Relaxed structures: CsCl

In CsCl, every Cl atom was replaced by F or Br. Each began in the structure of CsCl, and the atoms and the lattice relaxed within its symmetry.

CsCl (Fm-3m), relaxed in LDA (CP2K):
{"group": "Fm-3m", "cell": {"a": 6.771}, "sites": [["Cl", "4b", 0, 0, 0.5], ["Cs", "4a", 0, 0, 0]]}

CsBr (Fm-3m), relaxed in LDA (CP2K):
{"group": "Fm-3m", "cell": {"a": 7.064}, "sites": [["Br", "4b", 0, 0, 0.5], ["Cs", "4a", 0, 0, 0]]}

CsBr (Fm-3m), held on the lattice of CsCl, relaxed in PBEsol (VASP):
{"group": "Fm-3m", "cell": {"a": 6.902}, "sites": [["Br", "4b", 0, 0, 0.5], ["Cs", "4a", 0, 0, 0]]}

CsBr (Fm-3m), held on the lattice of CsCl, relaxed in PBE (Quantum ESPRESSO):
{"group": "Fm-3m", "cell": {"a": 7.069}, "sites": [["Br", "4b", 0, 0, 0.5], ["Cs", "4a", 0, 0, 0]]}

CsBr (Fm-3m), held on the lattice of CsCl, relaxed in LDA (CP2K):
{"group": "Fm-3m", "cell": {"a": 6.771}, "sites": [["Br", "4b", 0, 0, 0.5], ["Cs", "4a", 0, 0, 0]]}
